Relaxed structures from a DFT study of interstitial B in AlP (F-43m)

They can include metastable forms and reference structures, such as a clean host or a free molecule. Learned potentials proposed many of the starting structures, and made any amorphous part.

A periodic cell (Al27BP27, charge +3), relaxed in r2SCAN:
55
Lattice="-8.2175 0 8.2175 0 8.2175 8.2175 -8.2175 8.2175 0" pbc="T T T"
Al -0.122 2.822 2.812
Al -2.717 5.422 2.81
Al -5.52 8.214 2.949
P -4.172 4.139 4.076
P -6.918 6.814 4.146
P -9.602 9.562 4.074
Al -5.433 0.104 5.416
Al -2.703 2.814 5.395
Al -0.122 5.42 5.407
Al -5.518 5.473 5.503
Al -8.257 8.215 5.5
Al -2.81 8.211 5.503
Al -5.531 10.93 5.495
P -6.909 4.109 6.846
P -9.641 6.848 6.847
P -6.892 9.581 6.849
P -12.285 9.686 6.755
P -4.161 6.846 6.853
P -9.601 12.353 6.866
Al -5.432 2.806 8.117
Al -10.948 8.318 8.118
Al -8.242 5.508 8.205
Al -2.812 5.471 8.211
Al -5.525 8.213 8.217
Al -0.263 8.214 8.213
Al -8.256 10.93 8.212
Al -2.807 10.933 8.22
Al -5.513 13.487 8.205
B -14.174 7.827 8.644
P -12.553 6.987 9.429
P -9.636 4.123 9.544
P -14.989 9.408 9.463
P -6.892 6.856 9.581
P -9.639 9.594 9.589
P -4.16 9.583 9.582
P -12.379 12.323 9.595
P -6.912 12.294 9.604
P -9.678 15.031 9.613
Al -5.516 5.506 10.931
Al -8.234 8.239 10.924
Al -5.517 10.933 10.949
Al -10.984 10.976 10.944
Al -2.815 8.216 10.951
Al -8.268 13.684 10.958
P -9.627 6.908 12.317
P -12.335 9.621 12.345
P -6.903 9.598 12.325
P -15.074 12.34 12.326
P -9.635 12.338 12.319
P -12.38 15.064 12.331
Al -8.258 10.98 13.671
Al -10.989 13.708 13.678
P -9.655 9.626 15.025
P -12.338 12.299 15.025
P -14.96 15.203 15.248

A periodic cell (Al27BP27, charge +1), relaxed in r2SCAN:
55
Lattice="-8.2175 0 8.2175 0 8.2175 8.2175 -8.2175 8.2175 0" pbc="T T T"
Al -2.762 5.471 2.731
Al -0.12 2.882 2.874
Al -5.362 8.117 2.86
P -4.128 4.1 4.095
P -6.872 6.845 4.102
P -9.609 9.565 4.099
Al -2.759 2.727 5.463
Al -5.487 5.472 5.464
Al -0.037 5.474 5.479
Al -8.221 8.222 5.485
Al -2.725 8.194 5.495
Al -5.479 10.959 5.509
P -6.871 4.117 6.837
P -4.124 6.841 6.836
P -9.595 6.854 6.844
P -12.342 9.568 6.835
P -6.856 9.586 6.846
P -9.606 12.308 6.833
Al -5.344 2.884 8.109
Al -0.137 8.012 8.07
Al -8.221 5.494 8.217
Al -2.73 5.484 8.188
Al -10.954 8.222 8.217
Al -5.488 8.21 8.208
Al -2.756 10.933 8.214
Al -8.23 10.951 8.208
Al -5.502 13.676 8.209
B -15.382 9.154 9.251
P -9.609 4.117 9.562
P -12.342 6.846 9.563
P -6.854 6.851 9.583
P -9.591 9.585 9.582
P -4.126 9.582 9.576
P -6.86 12.317 9.577
P -12.267 12.38 9.596
P -9.63 15.022 9.593
P -14.457 10.248 10.207
Al -2.763 8.209 10.93
Al -5.494 10.945 10.943
Al -8.222 13.677 10.938
Al -5.479 5.504 10.958
Al -8.23 8.208 10.951
Al -10.921 10.96 10.962
P -9.606 6.84 12.311
P -6.86 9.582 12.312
P -9.574 12.334 12.34
P -12.324 15.073 12.33
P -12.272 9.597 12.38
P -15.061 12.376 12.379
Al -5.505 8.209 13.674
Al -8.217 10.933 13.686
Al -10.959 13.696 13.695
P -15.061 15.009 15.007
P -9.602 9.586 15.051
P -12.318 12.333 15.074

A periodic cell (Al27BP27, charge -1), relaxed in r2SCAN:
55
Lattice="-8.2175 0 8.2175 0 8.2175 8.2175 -8.2175 8.2175 0" pbc="T T T"
Al -5.47 2.729 2.747
Al -0.105 2.665 2.673
Al -8.212 5.489 2.748
Al -2.741 5.484 2.761
P -4.093 4.096 4.126
P -6.825 6.841 4.114
P -9.611 9.534 4.135
Al -5.456 5.484 5.479
Al -8.204 8.171 5.495
Al -10.94 10.947 5.497
Al -5.493 10.928 5.472
Al -8.249 13.768 5.596
P -6.848 4.105 6.806
P -9.587 6.801 6.848
P -12.301 9.533 6.827
P -4.082 6.852 6.854
P -6.844 9.552 6.865
P -9.559 12.316 6.875
Al -5.544 2.663 8.122
Al -8.204 5.424 8.231
Al -13.687 5.488 8.222
Al -10.94 8.17 8.231
Al -5.474 8.184 8.231
Al -8.196 10.934 8.237
Al -2.758 10.951 8.198
Al -10.838 13.765 8.189
Al -16.259 8.464 8.394
P -12.186 12.321 9.482
P -9.633 4.107 9.585
P -12.322 6.841 9.609
P -6.851 6.813 9.585
P -9.566 9.552 9.59
P -4.11 9.572 9.592
P -6.837 12.326 9.598
P -9.503 15.149 9.59
B -14.984 9.627 9.669
P -14.231 11.194 10.435
Al -13.793 8.272 10.859
Al -10.957 10.928 10.941
Al -13.767 13.546 10.885
Al -8.204 8.185 10.962
Al -10.977 16.387 10.965
P -12.325 9.546 12.323
P -6.843 9.573 12.327
P -9.595 12.32 12.305
P -12.379 14.988 12.272
P -9.583 6.853 12.353
P -15.173 12.322 12.468
Al -10.949 8.235 13.704
Al -8.236 10.952 13.681
Al -10.977 13.674 13.675
Al -13.686 16.388 13.675
P -9.561 9.597 15.094
P -12.349 12.32 15.054
P -15.062 15.15 15.149

A periodic cell (Al27BP27, charge -1, atomic moments summing to 0.8 μB), relaxed in r2SCAN:
55
Lattice="-8.2175 0 8.2175 0 8.2175 8.2175 -8.2175 8.2175 0" pbc="T T T"
Al -2.742 2.748 0.024
Al -5.494 5.486 0.016
Al -8.215 8.26 0.114
Al -5.6 8.263 2.731
Al -5.485 2.746 2.761
Al -10.976 8.204 2.774
Al -8.252 10.857 2.775
P -4.111 4.139 4.106
P -6.882 6.836 4.13
P -9.624 9.571 4.144
Al -2.675 2.785 5.417
Al -8.229 2.731 5.505
Al -10.983 5.478 5.506
Al -5.482 5.518 5.461
Al -13.71 8.228 5.548
Al -8.249 8.206 5.493
Al -5.505 10.962 5.478
P -12.184 9.631 6.714
P -6.864 4.177 6.814
P -4.111 6.879 6.847
P -9.606 6.844 6.881
P -6.874 9.589 6.859
P -9.583 12.356 6.851
Al -5.244 2.966 7.981
Al -8.23 5.481 8.247
Al -2.726 5.517 8.221
Al -11.012 8.222 8.231
Al -5.491 8.229 8.23
Al -8.238 10.965 8.229
P -14.214 9.217 8.709
P -9.569 4.09 9.611
P -12.34 6.828 9.637
P -6.87 6.874 9.607
P -9.611 9.59 9.592
P -4.118 9.589 9.61
P -6.865 12.327 9.608
P -12.294 12.393 9.602
P -9.614 15.058 9.617
B -15.483 9.376 10.009
Al -10.949 5.469 10.94
Al -5.505 5.485 10.968
Al -8.241 8.233 10.987
Al -10.98 10.95 10.964
Al -8.247 13.685 10.981
P -9.6 6.846 12.339
P -12.369 9.594 12.318
P -15.087 12.31 12.305
P -6.85 9.594 12.356
P -9.616 12.32 12.355
P -12.363 15.062 12.354
Al -10.958 8.247 13.691
Al -16.418 13.684 13.688
P -9.588 9.591 15.107
P -12.351 12.318 15.085
P -15.116 15.042 15.081

A periodic cell (Al27BP27, charge -3), relaxed in r2SCAN:
55
Lattice="-8.2175 0 8.2175 0 8.2175 8.2175 -8.2175 8.2175 0" pbc="T T T"
Al -2.757 5.483 2.731
Al -0.345 3.178 3.18
P -6.791 6.864 4.038
P -4.125 4.1 4.094
P -9.681 9.558 4.119
Al -8.222 8.177 5.401
Al -8.202 2.713 5.492
Al -2.75 2.735 5.477
Al -5.495 5.476 5.475
Al -0.157 5.776 5.777
P -9.58 6.746 6.748
P -12.265 9.502 6.737
P -6.855 9.562 6.732
P -4.089 6.843 6.842
P -6.782 4.036 6.86
P -9.639 12.351 6.89
Al -10.924 8.13 8.132
Al -8.201 10.928 8.135
Al -2.81 10.949 8.14
Al -8.225 5.389 8.18
Al -5.533 8.163 8.173
Al -13.626 10.728 8.222
Al -10.922 13.73 8.273
Al -16.168 8.486 8.485
P -12.269 6.746 9.498
B -14.672 9.48 9.468
P -9.536 9.51 9.508
P -4.159 9.555 9.543
P -12.236 12.272 9.496
P -6.848 12.307 9.533
P -9.691 4.118 9.557
P -6.854 6.723 9.569
P -9.523 15.148 9.587
Al -13.639 8.225 10.731
P -14.74 10.796 10.79
Al -8.2 8.138 10.928
Al -2.812 8.15 10.943
Al -10.913 10.882 10.884
Al -5.495 10.934 10.93
Al -13.921 13.22 10.881
Al -8.201 13.703 10.93
P -12.435 14.895 12.19
P -9.634 6.889 12.342
P -12.213 9.476 12.263
P -6.848 9.541 12.3
P -9.551 12.277 12.275
P -15.321 12.696 12.735
Al -13.907 10.855 13.223
Al -11.018 13.611 13.61
Al -13.677 16.333 13.635
Al -10.922 8.26 13.73
P -12.437 12.206 14.889
P -9.526 9.579 15.144
P -15.057 15.227 15.216
Al -13.678 13.64 16.327

A periodic cell (Al27BP27, charge -2, atomic moments summing to 0.4 μB), relaxed in r2SCAN:
55
Lattice="-8.2175 0 8.2175 0 8.2175 8.2175 -8.2175 8.2175 0" pbc="T T T"
Al -0.269 3.021 3.073
P -4.127 4.112 4.088
P -6.838 6.862 4.063
P -9.684 9.543 4.125
Al -8.241 8.182 5.437
Al -2.759 2.741 5.47
Al -5.487 5.491 5.468
Al -0.113 5.695 5.684
P -12.285 9.524 6.743
P -6.817 4.078 6.833
P -9.601 6.764 6.787
P -4.087 6.847 6.84
P -6.866 9.558 6.775
P -9.616 12.339 6.859
Al -8.232 5.412 8.194
Al -10.947 8.163 8.151
Al -5.518 8.169 8.184
Al -13.684 10.792 8.163
Al -8.213 10.937 8.162
Al -2.788 10.94 8.171
Al -10.919 13.711 8.238
Al -16.206 8.368 8.396
B -14.755 9.467 9.368
P -12.33 6.823 9.528
P -9.552 9.527 9.525
P -12.253 12.266 9.482
P -9.678 4.121 9.58
P -6.85 6.748 9.569
P -4.146 9.554 9.557
P -6.853 12.314 9.551
P -9.537 15.12 9.572
Al -13.742 8.255 10.828
P -14.596 10.69 10.772
Al -10.998 5.51 10.943
Al -2.797 8.146 10.934
Al -8.205 8.153 10.928
Al -10.926 10.897 10.9
Al -5.493 10.937 10.933
Al -13.831 13.342 10.88
Al -8.222 13.694 10.935
P -12.411 14.92 12.207
P -9.624 6.876 12.33
P -12.229 9.503 12.303
P -6.85 9.55 12.298
P -9.568 12.284 12.289
P -15.261 12.609 12.613
Al -13.841 10.874 13.398
Al -11.009 13.626 13.631
Al -13.676 16.354 13.628
Al -10.904 8.247 13.737
Al -8.208 10.931 13.699
P -12.406 12.229 14.949
P -9.521 9.58 15.143
P -15.043 15.159 15.147
Al -13.682 13.651 16.363

A periodic cell (Al27BP27, atomic moments summing to 0.5 μB), relaxed in r2SCAN:
55
Lattice="-8.2175 0 8.2175 0 8.2175 8.2175 -8.2175 8.2175 0" pbc="T T T"
Al -2.734 0.024 2.743
Al -5.471 2.76 2.746
Al -5.474 8.103 2.741
Al -8.223 5.477 2.761
Al -0.08 2.942 2.866
P -4.101 4.13 4.118
P -9.57 9.613 4.113
P -6.865 6.834 4.153
Al -5.474 0.025 5.482
Al -8.216 2.729 5.495
Al -2.731 2.756 5.487
Al -10.946 5.484 5.488
Al -5.466 5.499 5.491
Al -8.204 8.236 5.497
P -6.859 4.146 6.833
P -9.583 6.873 6.852
P -4.095 6.872 6.855
P -12.321 9.613 6.865
P -6.84 9.609 6.86
P -9.579 12.349 6.857
Al -5.351 2.94 8.139
Al -10.942 2.729 8.22
Al -13.675 5.476 8.211
Al -8.207 5.509 8.227
Al -2.7 5.528 8.217
Al -10.938 8.236 8.232
Al -5.47 8.23 8.224
Al -8.206 10.981 8.229
Al -8.243 16.295 8.194
B -15.128 8.851 9.522
P -9.602 4.147 9.575
P -12.282 6.831 9.569
P -6.838 6.867 9.601
P -9.575 9.61 9.595
P -4.106 9.606 9.595
P -12.231 12.422 9.604
P -6.838 12.354 9.598
P -9.611 15.055 9.627
P -14.526 10.425 10.129
Al -10.946 5.497 10.969
Al -8.213 8.232 10.967
Al -10.961 10.95 10.974
Al -13.678 13.728 10.976
P -9.582 6.87 12.34
P -12.323 9.549 12.33
P -6.84 9.608 12.329
P -9.586 12.318 12.347
P -12.305 15.1 12.347
P -15.051 12.422 12.424
Al -8.219 5.529 13.736
Al -10.937 8.241 13.715
Al -13.679 10.95 13.693
P -15.025 15.057 15.041
P -9.555 9.579 15.1
P -12.305 12.319 15.066

A periodic cell (Al27BP27, charge +2, atomic moments summing to 0.4 μB), relaxed in r2SCAN:
55
Lattice="-8.2175 0 8.2175 0 8.2175 8.2175 -8.2175 8.2175 0" pbc="T T T"
Al -5.554 5.554 0.046
Al -0.061 0.052 0.067
Al -8.181 5.465 2.74
Al -5.478 8.182 2.741
Al -5.472 2.745 2.753
Al -2.754 5.481 2.759
P -4.107 4.106 4.11
P -6.841 6.837 4.114
P -9.578 9.582 4.121
Al -5.543 0.033 5.547
Al -8.183 2.721 5.481
Al -2.747 2.743 5.473
Al -10.781 5.451 5.46
Al -5.472 5.467 5.475
Al -8.202 8.195 5.474
Al -2.734 8.182 5.484
Al -5.463 10.78 5.467
Al -0.041 5.552 5.557
P -6.838 4.102 6.841
P -4.109 6.836 6.844
P -12.312 9.58 6.837
P -9.584 12.312 6.835
P -9.578 6.869 6.878
P -6.874 9.569 6.877
Al -10.921 2.71 8.214
Al -5.474 2.721 8.186
Al -8.196 5.465 8.198
Al -2.733 5.465 8.184
Al -10.966 8.233 8.238
Al -5.47 8.195 8.203
Al -8.229 10.967 8.233
P -12.293 12.286 9.538
P -9.586 4.14 9.588
P -12.316 6.846 9.589
P -6.876 6.871 9.58
P -15.035 9.596 9.605
P -9.588 9.596 9.589
P -4.124 9.583 9.582
P -6.833 12.314 9.588
P -9.596 15.022 9.601
Al -5.457 5.454 10.781
Al -8.209 2.71 10.921
Al -10.918 16.419 10.918
Al -8.236 8.236 10.968
Al -10.963 10.954 10.966
P -9.583 6.846 12.32
P -12.298 9.54 12.304
P -6.837 9.58 12.316
P -9.536 12.285 12.298
P -12.437 14.937 12.446
P -14.927 12.452 12.481
B -13.122 13.149 13.117
P -12.48 12.459 14.926
P -9.601 9.597 15.041
P -15.133 15.138 15.136

A periodic cell (Al27BP27, charge +3), relaxed in r2SCAN:
55
Lattice="-8.2175 0 8.2175 0 8.2175 8.2175 -8.2175 8.2175 0" pbc="T T T"
Al -2.662 2.809 0.191
Al -2.815 5.45 2.798
Al -5.56 8.133 2.778
Al -8.261 10.876 2.79
P -6.907 6.788 4.149
P -4.149 4.068 4.158
P -9.631 9.548 4.161
Al -2.706 8.059 5.441
Al -5.654 11.021 5.41
Al -5.569 5.433 5.519
Al -8.255 8.126 5.519
Al -11.01 10.907 5.534
Al -8.268 13.664 5.563
P -6.896 4.053 6.905
P -9.647 6.81 6.901
P -12.373 9.548 6.897
P -9.632 12.282 6.891
P -4.303 6.939 7.045
Al -4.208 9.518 6.979
P -6.75 9.389 7.05
Al -8.196 5.507 8.22
B -5.564 8.116 8.29
Al -11.014 8.183 8.26
Al -13.734 10.903 8.26
Al -8.255 10.91 8.31
Al -10.995 13.647 8.312
Al -5.557 13.654 8.299
Al -8.257 16.349 8.31
P -6.737 6.974 9.471
P -4.291 9.404 9.505
P -12.37 6.808 9.631
P -15.11 9.55 9.635
P -9.648 9.542 9.636
P -12.382 12.273 9.64
P -6.9 12.282 9.643
P -9.542 4.16 9.7
P -9.627 15.001 9.653
Al -5.479 5.51 10.937
Al -8.196 8.227 10.94
Al -10.988 10.928 11.014
Al -5.569 10.914 11.005
Al -8.269 13.629 11.014
Al -10.989 16.341 11.005
P -9.568 6.782 12.317
P -15.168 12.375 12.289
P -12.396 9.537 12.442
P -6.896 9.542 12.397
P -9.639 12.279 12.379
P -12.376 15.026 12.391
Al -8.278 10.93 13.734
Al -10.983 13.643 13.728
Al -13.734 16.399 13.759
P -9.705 9.531 15.141
P -12.382 12.212 15.129
P -15.109 15.029 15.116

A periodic cell (Al27BP27, charge +2, atomic moments summing to 0.4 μB), relaxed in r2SCAN:
55
Lattice="-8.2175 0 8.2175 0 8.2175 8.2175 -8.2175 8.2175 0" pbc="T T T"
Al -0.094 2.748 2.784
Al -2.787 5.457 2.767
Al -5.536 8.211 2.9
P -4.176 4.128 4.089
P -6.921 6.826 4.141
P -9.622 9.56 4.095
Al -5.45 0.078 5.431
Al -2.722 2.796 5.416
Al -5.52 5.478 5.498
Al -0.083 5.452 5.474
Al -8.263 8.218 5.504
Al -2.798 8.211 5.487
Al -5.53 10.94 5.483
P -6.903 4.118 6.847
P -4.156 6.852 6.848
P -6.887 9.585 6.848
P -12.309 9.662 6.779
P -9.63 6.844 6.851
P -9.617 12.346 6.869
Al -5.453 2.787 8.141
Al -10.955 8.298 8.135
Al -8.249 5.496 8.215
Al -2.81 5.476 8.216
Al -5.523 8.215 8.216
Al -0.214 8.21 8.225
Al -8.259 10.936 8.208
Al -2.792 10.943 8.22
Al -5.52 13.519 8.209
B -14.178 7.842 8.639
P -12.508 6.977 9.427
P -14.992 9.477 9.464
P -9.638 4.119 9.564
P -6.891 6.856 9.58
P -9.628 9.595 9.586
P -4.155 9.586 9.578
P -12.379 12.332 9.594
P -6.913 12.297 9.604
P -9.671 15.041 9.614
Al -5.527 5.494 10.94
Al -8.243 8.23 10.933
Al -10.982 10.979 10.934
Al -2.814 8.217 10.956
Al -5.516 10.936 10.95
Al -8.261 13.694 10.953
P -9.629 6.885 12.316
P -12.339 9.618 12.328
P -6.897 9.596 12.318
P -15.093 12.334 12.328
P -9.629 12.337 12.317
P -12.382 15.06 12.321
Al -8.245 10.982 13.67
Al -10.985 13.715 13.674
P -9.64 9.62 15.026
P -12.335 12.307 15.024
P -14.962 15.187 15.198

A periodic cell (Al27BP27, charge +2, atomic moments summing to 0.4 μB), relaxed in r2SCAN:
55
Lattice="-8.2175 0 8.2175 0 8.2175 8.2175 -8.2175 8.2175 0" pbc="T T T"
Al -0.021 2.7 2.722
Al -2.815 5.407 2.659
Al -5.534 8.124 2.656
P -4.114 4.09 4.105
P -6.853 6.832 4.104
P -9.595 9.566 4.096
Al -2.75 2.701 5.452
Al -5.496 5.447 5.459
Al -8.234 8.197 5.454
Al -5.512 10.975 5.512
Al -8.187 13.651 5.5
Al -2.751 8.187 5.635
P -6.857 4.091 6.835
P -9.583 6.833 6.837
P -6.853 9.549 6.838
P -12.332 9.574 6.839
P -9.613 12.305 6.829
P -4.14 6.798 6.861
Al -5.5 2.708 8.191
Al -8.232 5.447 8.198
Al -11.028 8.126 8.16
Al -5.469 8.201 8.223
Al -2.748 10.933 8.227
Al -8.174 10.978 8.178
Al -5.536 13.616 8.153
Al -10.953 13.683 8.221
Al -8.225 16.407 8.224
P -12.392 6.767 9.514
P -12.36 12.321 9.547
P -9.588 4.09 9.577
P -6.828 6.798 9.553
P -15.072 9.572 9.572
P -4.109 9.565 9.583
P -6.863 12.292 9.596
P -9.593 15.047 9.581
P -9.702 9.436 9.706
Al -8.053 8.188 10.942
Al -5.462 10.933 10.945
Al -10.963 11.097 10.945
Al -8.22 13.692 10.945
Al -10.959 16.411 10.95
Al -13.684 13.682 10.955
B -10.664 8.524 11.242
P -9.715 6.958 12.192
P -12.203 9.431 12.2
P -6.828 9.588 12.335
P -15.078 12.303 12.292
P -9.567 12.336 12.34
P -12.327 15.048 12.318
Al -8.217 10.939 13.693
Al -10.961 13.692 13.688
Al -13.681 16.411 13.685
P -12.313 12.291 15.042
P -15.087 15.065 15.036
P -9.575 9.586 15.081

A periodic cell (Al27BP27, charge +1), relaxed in r2SCAN:
55
Lattice="-8.2175 0 8.2175 0 8.2175 8.2175 -8.2175 8.2175 0" pbc="T T T"
Al -2.638 2.626 0.099
Al -5.605 5.605 0.131
Al -5.517 8.201 2.744
Al -8.204 10.914 2.748
Al -2.742 5.458 2.767
P -4.122 4.085 4.101
P -6.871 6.807 4.084
P -9.606 9.56 4.086
Al -10.823 5.608 5.351
Al -8.212 8.201 5.439
Al -5.609 10.733 5.354
Al -2.751 2.708 5.461
Al -5.493 5.455 5.462
Al -2.768 8.177 5.462
Al -8.231 13.645 5.47
P -6.855 4.086 6.833
P -4.122 6.816 6.833
P -9.537 6.876 6.848
P -6.904 9.515 6.849
P -12.338 9.57 6.839
P -9.608 12.299 6.83
P -11.713 4.775 7.455
Al -5.495 2.711 8.207
Al -2.756 5.446 8.2
Al -8.19 5.458 8.212
Al -10.966 8.215 8.208
Al -5.491 8.175 8.19
Al -0.026 8.196 8.2
Al -8.249 10.923 8.185
P -9.548 4.094 9.626
P -6.839 6.829 9.594
P -12.326 6.873 9.637
P -15.086 9.558 9.566
P -9.592 9.569 9.582
P -4.141 9.568 9.568
P -12.341 12.298 9.566
P -6.873 12.284 9.57
P -9.609 15.042 9.564
Al -8.227 8.19 10.947
Al -2.756 8.197 10.93
Al -10.989 10.924 10.925
Al -13.701 13.647 10.944
Al -8.243 13.662 10.931
Al -5.49 10.939 10.959
P -9.58 6.831 12.336
P -12.328 9.522 12.27
P -6.867 9.567 12.314
P -15.075 12.295 12.311
P -9.607 12.287 12.302
P -12.357 15.06 12.302
Al -5.487 8.216 13.689
Al -8.22 10.942 13.687
B -12.646 11.853 14.758
P -9.607 9.564 15.031
P -15.092 15.057 15.034

A periodic cell (Al27BP27, charge +1), relaxed in r2SCAN:
55
Lattice="-8.2175 0 8.2175 0 8.2175 8.2175 -8.2175 8.2175 0" pbc="T T T"
Al -5.523 5.516 0.042
Al -0.009 2.739 2.742
Al -2.737 5.416 2.681
Al -8.211 5.497 2.728
Al -5.494 2.738 2.756
Al -10.966 8.211 2.77
Al -5.509 8.198 2.788
P -4.098 4.094 4.094
P -6.856 6.84 4.14
P -9.587 9.588 4.105
Al -2.644 7.868 5.362
Al -5.501 5.407 5.459
Al -10.953 5.509 5.47
Al -8.249 8.211 5.484
Al -10.959 10.938 5.477
Al -8.17 13.635 5.474
Al -5.528 10.963 5.561
B -3.592 9.729 6.355
P -6.871 4.06 6.841
P -4.079 6.736 6.811
P -12.33 9.577 6.845
P -6.909 9.594 6.842
P -9.577 12.309 6.834
P -9.595 6.847 6.859
Al -5.284 8.377 8.021
Al -8.176 5.501 8.205
Al -10.96 8.219 8.217
Al -0.057 8.196 8.239
Al -13.696 10.933 8.212
Al -8.236 10.953 8.23
Al -10.939 13.628 8.233
Al -2.834 10.961 8.262
P -9.564 4.089 9.528
P -6.731 6.9 9.46
P -12.327 6.87 9.619
P -15.082 9.581 9.593
P -9.584 9.573 9.589
P -4.107 9.595 9.648
P -12.327 12.284 9.601
P -6.86 12.326 9.596
P -9.625 15.059 9.592
Al -5.477 5.502 10.909
Al -8.12 8.197 10.851
Al -10.897 10.962 10.961
P -9.454 6.733 12.185
P -6.856 9.572 12.315
P -15.019 12.309 12.298
P -9.585 12.367 12.315
P -12.344 15.062 12.327
P -12.191 9.581 12.463
Al -8.228 10.963 13.623
Al -5.483 8.218 13.693
P -9.73 9.588 14.921
P -12.335 12.378 15.065
P -15.102 15.086 15.058

A periodic cell (Al27BP27, atomic moments summing to 0.4 μB), relaxed in r2SCAN:
55
Lattice="-8.2175 0 8.2175 0 8.2175 8.2175 -8.2175 8.2175 0" pbc="T T T"
Al -0.047 0.018 0.042
B -2.084 1.57 2.057
Al -5.491 2.792 2.822
P -9.767 9.651 4.032
P -4.108 4.215 4.1
P -6.854 6.895 4.063
Al -8.23 8.271 5.387
Al -5.521 0.017 5.521
Al -8.219 2.781 5.509
Al -2.823 2.8 5.486
Al -5.479 5.561 5.475
Al -10.96 5.442 5.55
P -6.843 4.195 6.839
P -9.603 6.955 6.783
P -6.831 9.61 6.827
P -9.587 12.315 6.82
P -4.067 6.892 6.851
P -12.363 9.636 6.854
Al -8.149 5.684 8.149
Al -5.512 2.781 8.215
Al -13.672 5.481 8.215
Al -10.965 8.277 8.209
Al -5.391 8.267 8.227
Al -8.207 10.967 8.207
Al -10.967 13.649 8.188
Al -10.718 2.756 8.411
P -9.53 4.442 9.537
P -12.35 6.922 9.569
P -6.787 6.956 9.599
P -15.091 9.625 9.558
P -9.587 9.629 9.584
P -12.348 12.346 9.589
P -6.82 12.315 9.588
P -9.566 14.942 9.564
P -4.046 9.628 9.77
Al -8.412 2.757 10.724
Al -13.705 8.292 10.933
Al -5.548 5.447 10.96
Al -10.959 5.617 10.958
Al -8.211 8.275 10.963
Al -10.963 10.984 10.959
Al -8.189 13.65 10.965
Al -10.982 16.102 10.985
P -9.569 6.92 12.348
P -12.333 9.631 12.33
P -15.156 12.281 12.269
P -9.593 12.345 12.344
P -6.86 9.632 12.364
P -12.41 14.982 12.413
Al -8.213 5.481 13.672
Al -10.937 8.288 13.701
Al -13.693 11.026 13.694
P -9.562 9.622 15.082
P -15.087 15.061 15.088
P -12.265 12.273 15.165

A periodic cell (Al27BP27, atomic moments summing to 0.4 μB), relaxed in r2SCAN:
55
Lattice="-8.2175 0 8.2175 0 8.2175 8.2175 -8.2175 8.2175 0" pbc="T T T"
Al -8.231 8.196 0.073
Al -2.747 0.005 2.741
Al -2.675 5.395 2.724
Al -5.454 7.802 2.678
Al -8.094 10.94 2.913
B -6.29 9.602 3.514
P -4.087 4.066 4.09
P -6.851 6.599 4.083
P -9.611 9.594 4.094
Al -7.968 8.351 5.214
Al -5.617 10.988 5.394
Al -5.478 0.002 5.481
Al -5.47 5.346 5.505
Al -10.928 5.491 5.478
Al -2.845 8.208 5.461
Al -10.947 10.938 5.479
P -9.47 6.887 6.726
P -4.165 6.821 6.832
P -12.309 9.576 6.844
P -6.843 9.609 6.848
P -9.604 12.346 6.843
P -6.862 4.028 6.876
Al -10.872 8.174 8.118
Al -10.95 2.751 8.223
Al -8.229 5.479 8.186
Al -2.756 5.487 8.207
Al -5.498 8.228 8.205
Al -13.65 10.932 8.229
Al -8.235 10.945 8.191
P -12.211 6.726 9.472
P -9.494 4.045 9.604
P -6.871 6.873 9.562
P -9.604 9.582 9.554
P -4.106 9.575 9.568
P -6.841 12.285 9.55
P -12.353 12.363 9.583
P -9.599 15.034 9.619
P -14.93 9.543 9.682
Al -5.49 5.55 10.949
Al -8.239 8.225 10.941
Al -10.996 10.945 10.889
Al -5.477 10.925 10.942
Al -8.268 13.56 10.925
P -12.478 9.588 12.179
P -9.653 6.892 12.309
P -6.853 9.569 12.316
P -9.638 12.246 12.322
P -12.318 15.083 12.33
P -15.103 12.537 12.371
Al -8.28 5.595 13.744
Al -8.235 10.907 13.693
P -12.321 12.288 14.996
P -9.62 9.552 15.072
P -15.063 15.105 15.114
Al -13.688 13.627 16.37

A periodic cell (Al27BP27, charge -2, atomic moments summing to 0.3 μB), relaxed in r2SCAN:
55
Lattice="-8.2175 0 8.2175 0 8.2175 8.2175 -8.2175 8.2175 0" pbc="T T T"
Al -0.074 2.586 2.635
Al -5.47 2.734 2.748
Al -8.22 5.503 2.74
Al -2.723 5.479 2.763
P -4.09 4.098 4.13
P -6.825 6.839 4.123
P -9.611 9.535 4.148
Al -5.513 10.953 5.45
Al -5.455 5.481 5.495
Al -8.206 8.171 5.501
Al -10.935 10.953 5.509
Al -8.222 13.769 5.617
P -6.835 4.087 6.818
P -12.29 9.532 6.834
P -9.574 6.789 6.863
P -4.073 6.857 6.856
P -6.84 9.56 6.865
P -9.57 12.326 6.871
Al -5.571 2.6 8.143
Al -8.187 5.406 8.247
Al -13.696 5.502 8.216
Al -10.934 8.169 8.235
Al -5.47 8.187 8.232
Al -8.207 10.944 8.229
Al -10.816 13.782 8.217
Al -16.272 8.501 8.384
P -12.17 12.359 9.454
P -9.615 4.087 9.599
P -12.315 6.837 9.613
P -6.841 6.811 9.594
B -15.022 9.589 9.639
P -9.568 9.559 9.598
P -4.103 9.575 9.597
P -6.842 12.329 9.595
P -9.49 15.179 9.584
P -14.231 11.15 10.403
Al -13.814 8.274 10.841
Al -10.982 10.956 10.921
Al -13.769 13.505 10.883
Al -8.202 8.184 10.967
Al -10.969 16.384 10.976
P -12.342 9.553 12.306
P -6.837 9.574 12.333
P -9.594 12.325 12.3
P -12.386 14.977 12.268
P -9.578 6.853 12.363
P -15.2 12.348 12.472
Al -10.961 8.245 13.69
Al -8.235 10.957 13.683
Al -10.975 13.677 13.678
Al -13.678 16.383 13.687
P -9.578 9.606 15.075
P -12.356 12.323 15.056
P -15.07 15.172 15.16
Al -10.971 10.959 16.416
